Relaxed structures: SnO

In a sheet of SnO, a fraction x of the O atoms was replaced by S. Every composition used one cell of 8 atoms with 4 of these sites, and the atoms and the in-plane lattice relaxed.

A sheet of SnO, relaxed in PBEsol (GPAW) (doubtful: the cells may differ in a second way, such as a distortion that only some of them made, so their differences needn't come from the stated change):
8
Lattice="-3.5377 4.0008 0 -3.5377 -4.0008 0 0 0 15.6976" pbc="T T F"
Sn -3.538 -2.5 6.679
Sn -3.538 1.5 6.679
O -3.538 -0.5 7.723
O -3.538 3.501 7.723
O -5.307 1.5 7.975
O -1.769 1.5 7.975
Sn -5.307 -0.5 9.018
Sn -1.769 -0.5 9.018

A sheet of Sn4SO3, relaxed in PBEsol (GPAW):
8
Lattice="-3.4198 4.5329 0 -3.4198 -4.5329 0 0 0 15.7942" pbc="T T F"
Sn -3.42 -2.536 6.447
Sn -3.42 2.351 6.653
O -5.03 1.086 7.256
O -1.81 1.086 7.256
O -3.42 3.565 8.417
S -3.42 -1.501 8.764
Sn -5.255 0.241 9.192
Sn -1.585 0.241 9.192

A sheet of Sn2SO, relaxed in PBEsol (GPAW):
8
Lattice="-3.6001 4.3952 0 -3.6001 -4.3952 0 0 0 15.9299" pbc="T T F"
Sn -3.6 -2.371 6.515
Sn -3.6 2.024 6.515
O -5.4 0.999 7.201
O -1.8 0.999 7.201
S -3.6 -1.333 8.863
S -3.6 3.062 8.863
Sn -5.4 0.508 9.281
Sn -1.8 0.508 9.281

A sheet of Sn4S3O, unstable to distortion according to a learned potential, relaxed in PBEsol (GPAW):
8
Lattice="-4.2337 3.9593 0 -4.2337 -3.9593 0 0 0 16.0657" pbc="T T F"
Sn -4.653 -1.807 6.626
Sn -3.815 2.152 6.626
S -6.351 0.314 6.829
O -2.117 1.027 7.326
S -3.987 -1.404 9.058
S -4.481 2.556 9.058
Sn -2.117 0.518 9.378
Sn -6.351 0.603 9.363
